Relaxed structures: In3AlSb4

The amount of Cd in In3AlSb4 was varied, by putting it in place of one In atom (site 3 of 3) in cells of 32 and 16 atoms. In each cell the atoms and the lattice relaxed.

In3AlSb4 (R3m), relaxed in SG4 (VASP):
{"group": "R3m", "cell": {"a": 4.543, "c": 44.441}, "sites": [["Al", "3a", 0, 0, 0.7497], ["In", "3a", 0, 0, 0.002], ["In", "3a", 0, 0, 0.25], ["In", "3a", 0, 0, 0.4982], ["Sb", "3a", 0, 0, 0.0656], ["Sb", "3a", 0, 0, 0.3133], ["Sb", "3a", 0, 0, 0.5615], ["Sb", "3a", 0, 0, 0.8096]]}

In3AlSb4 (R3m), relaxed in r2SCAN+D3(BJ) (our DFT code):
{"group": "R3m", "cell": {"a": 4.545, "c": 44.519}, "sites": [["Al", "3a", 0, 0, 0.2502], ["In", "3a", 0, 0, 0.5017], ["In", "3a", 0, 0, 0.7499], ["In", "3a", 0, 0, 0.998], ["Sb", "3a", 0, 0, 0.1905], ["Sb", "3a", 0, 0, 0.4386], ["Sb", "3a", 0, 0, 0.6867], ["Sb", "3a", 0, 0, 0.9344]]}

Cd substituting for In (site 3 of 3) in In3AlSb4 (R3m), 8.33% Cd, relaxed in r2SCAN (our DFT code):
{"group": "R3m", "cell": {"a": 9.104, "c": 44.922}, "sites": [["Al", "3a", 0, 0, 0.7499], ["Al", "9b", 0.0001, 0.5, 0.75], ["Cd", "3a", 0, 0, 0.2512], ["In", "3a", 0, 0, 0.0018], ["In", "3a", 0, 0, 0.4986], ["In", "9b", 0.0015, 0.5007, 0.4988], ["In", "9b", 0.0024, 0.5012, 0.0023], ["In", "9b", 0.1687, 0.3375, 0.583], ["Sb", "3a", 0, 0, 0.0652], ["Sb", "3a", 0, 0, 0.3129], ["Sb", "3a", 0, 0, 0.5616], ["Sb", "3a", 0, 0, 0.8092], ["Sb", "9b", 0.0006, 0.5003, 0.8095], ["Sb", "9b", 0.001, 0.5005, 0.3128], ["Sb", "9b", 0.1669, 0.3338, 0.3989], ["Sb", "9b", 0.1692, 0.3385, 0.8946]]}

Cd substituting for In (site 3 of 3) in In3AlSb4 (R3m), 8.33% Cd, relaxed in PBEsol (our DFT code):
{"group": "R3m", "cell": {"a": 9.056, "c": 44.653}, "sites": [["Al", "3a", 0, 0, 0.7498], ["Al", "9b", 0.0002, 0.5001, 0.7499], ["Cd", "3a", 0, 0, 0.2512], ["In", "3a", 0, 0, 0.0017], ["In", "3a", 0, 0, 0.4987], ["In", "9b", 0.0015, 0.5008, 0.4989], ["In", "9b", 0.0025, 0.5013, 0.0022], ["In", "9b", 0.1689, 0.3379, 0.5829], ["Sb", "3a", 0, 0, 0.0652], ["Sb", "3a", 0, 0, 0.3127], ["Sb", "3a", 0, 0, 0.5617], ["Sb", "3a", 0, 0, 0.8092], ["Sb", "9b", 0.0006, 0.5003, 0.8096], ["Sb", "9b", 0.0012, 0.5006, 0.3128], ["Sb", "9b", 0.1669, 0.3337, 0.3988], ["Sb", "9b", 0.1699, 0.3398, 0.8947]]}

Cd substituting for In (site 3 of 3) in In3AlSb4 (R3m), 8.33% Cd, relaxed in SG4 (VASP):
{"group": "R3m", "cell": {"a": 9.045, "c": 44.633}, "sites": [["Al", "3a", 0, 0, 0.7498], ["Al", "9b", 0.0002, 0.5001, 0.7499], ["Cd", "3a", 0, 0, 0.2514], ["In", "3a", 0, 0, 0.0018], ["In", "3a", 0, 0, 0.4987], ["In", "9b", 0.0015, 0.5008, 0.4988], ["In", "9b", 0.0023, 0.5011, 0.0023], ["In", "9b", 0.169, 0.338, 0.5829], ["Sb", "3a", 0, 0, 0.0652], ["Sb", "3a", 0, 0, 0.3129], ["Sb", "3a", 0, 0, 0.5616], ["Sb", "3a", 0, 0, 0.8092], ["Sb", "9b", 0.0006, 0.5003, 0.8095], ["Sb", "9b", 0.0011, 0.5006, 0.3128], ["Sb", "9b", 0.1669, 0.3338, 0.3989], ["Sb", "9b", 0.17, 0.34, 0.8947]]}

Cd substituting for In (site 3 of 3) in In3AlSb4 (R3m), 8.33% Cd, relaxed in r2SCAN+D3(BJ) (our DFT code):
{"group": "R3m", "cell": {"a": 9.054, "c": 44.697}, "sites": [["Al", "3a", 0, 0, 0.7498], ["Al", "9b", 0.0001, 0.5, 0.7499], ["Cd", "3a", 0, 0, 0.2513], ["In", "3a", 0, 0, 0.0018], ["In", "3a", 0, 0, 0.4986], ["In", "9b", 0.0015, 0.5007, 0.4988], ["In", "9b", 0.0023, 0.5012, 0.0023], ["In", "9b", 0.1688, 0.3375, 0.583], ["Sb", "3a", 0, 0, 0.0653], ["Sb", "3a", 0, 0, 0.3129], ["Sb", "3a", 0, 0, 0.5616], ["Sb", "3a", 0, 0, 0.8091], ["Sb", "9b", 0.0006, 0.5003, 0.8095], ["Sb", "9b", 0.001, 0.5005, 0.3128], ["Sb", "9b", 0.1669, 0.3338, 0.3989], ["Sb", "9b", 0.1694, 0.3387, 0.8946]]}

Cd substituting for In (site 3 of 3) in In3AlSb4 (R3m), 8.33% Cd, relaxed in HSE06 (our DFT code):
{"group": "R3m", "cell": {"a": 9.086, "c": 44.952}, "sites": [["Al", "3a", 0, 0, 0.2501], ["Al", "9b", 0.1667, 0.3334, 0.5833], ["Cd", "3a", 0, 0, 0.7487], ["In", "3a", 0, 0, 0.5014], ["In", "3a", 0, 0, 0.9982], ["In", "9b", 0.004, 0.502, 0.7501], ["In", "9b", 0.1674, 0.3348, 0.8346], ["In", "9b", 0.1679, 0.3358, 0.331], ["Sb", "3a", 0, 0, 0.1909], ["Sb", "3a", 0, 0, 0.4385], ["Sb", "3a", 0, 0, 0.687], ["Sb", "3a", 0, 0, 0.9348], ["Sb", "9b", 0.0005, 0.5003, 0.9345], ["Sb", "9b", 0.0046, 0.5023, 0.4389], ["Sb", "9b", 0.1669, 0.3339, 0.5239], ["Sb", "9b", 0.1672, 0.3343, 0.0205]]}

Cd substituting for In (site 3 of 3) in In3AlSb4 (R3m), 16.7% Cd, relaxed in r2SCAN (our DFT code):
16
Lattice="2.2653 -3.9236 0 4.5306 0 0 0 2.6157 30.1756" pbc="T T T"
Sb 4.531 -2.616 0.934
Cd 4.531 -2.616 3.741
Sb 2.265 -1.308 4.823
In 2.265 -1.308 7.608
Sb 4.531 0 8.672
Al 4.531 0 11.333
Sb 4.531 -2.616 12.153
In 4.531 -2.616 14.984
Sb 2.265 -1.308 16.015
In 2.265 -1.308 18.836
Sb 4.531 0 19.858
In 4.531 0 22.688
Sb 2.265 1.308 23.699
Al 2.265 1.308 26.381
Sb 2.265 -1.308 27.184
In 2.265 -1.308 30.038

Cd substituting for In (site 3 of 3) in In3AlSb4 (R3m), 16.7% Cd, relaxed in PBEsol (our DFT code):
16
Lattice="2.2529 -3.9022 0 4.5058 0 0 0 2.6014 29.992" pbc="T T T"
Sb 4.506 -2.601 0.949
Cd 4.506 -2.601 3.729
Sb 2.253 -1.301 4.773
In 2.253 -1.301 7.545
Sb 4.506 0 8.604
Al 4.506 0 11.258
Sb 4.506 -2.601 12.071
In 4.506 -2.601 14.888
Sb 2.253 -1.301 15.915
In 2.253 -1.301 18.72
Sb 4.506 0 19.739
In 4.506 0 22.552
Sb 2.253 1.301 23.56
Al 2.253 1.301 26.233
Sb 2.253 -1.301 27.031
In 2.253 -1.301 29.867

Cd substituting for In (site 3 of 3) in In3AlSb4 (R3m), 16.7% Cd, relaxed in SG4 (VASP):
16
Lattice="2.2494 -3.8961 0 4.4988 0 0 0 2.5974 29.9995" pbc="T T T"
Sb 4.499 -2.597 0.943
Cd 4.499 -2.597 3.725
Sb 2.249 -1.299 4.783
In 2.249 -1.299 7.552
Sb 4.499 0 8.614
Al 4.499 0 11.265
Sb 4.499 -2.597 12.076
In 4.499 -2.597 14.89
Sb 2.249 -1.299 15.92
In 2.249 -1.299 18.724
Sb 4.499 0 19.747
In 4.499 0 22.557
Sb 2.249 1.299 23.567
Al 2.249 1.299 26.236
Sb 2.249 -1.299 27.032
In 2.249 -1.299 29.864

Cd substituting for In (site 3 of 3) in In3AlSb4 (R3m), 16.7% Cd, relaxed in r2SCAN+D3(BJ) (our DFT code):
16
Lattice="2.2526 -3.9017 0 4.5053 0 0 0 2.6011 30.0314" pbc="T T T"
Sb 4.505 -2.601 0.932
Cd 4.505 -2.601 3.724
Sb 2.253 -1.301 4.797
In 2.253 -1.301 7.569
Sb 4.505 0 8.631
Al 4.505 0 11.28
Sb 4.505 -2.601 12.093
In 4.505 -2.601 14.91
Sb 2.253 -1.301 15.938
In 2.253 -1.301 18.745
Sb 4.505 0 19.766
In 4.505 0 22.58
Sb 2.253 1.301 23.59
Al 2.253 1.301 26.259
Sb 2.253 -1.301 27.055
In 2.253 -1.301 29.893

Cd substituting for In (site 3 of 3) in In3AlSb4 (R3m), 16.7% Cd, relaxed in HSE06 (our DFT code):
16
Lattice="2.2634 -3.9203 0 4.5267 0 0 0 2.6135 30.159" pbc="T T T"
Sb 4.527 -2.614 0.912
Cd 4.527 -2.614 3.721
Sb 2.263 -1.307 4.844
In 2.263 -1.307 7.63
Sb 4.527 0 8.679
Al 4.527 0 11.34
Sb 4.527 -2.614 12.16
In 4.527 -2.614 14.989
Sb 2.263 -1.307 16.009
In 2.263 -1.307 18.829
Sb 4.527 0 19.842
In 4.527 0 22.669
Sb 2.263 1.307 23.673
Al 2.263 1.307 26.352
Sb 2.263 -1.307 27.157
In 2.263 -1.307 30.005
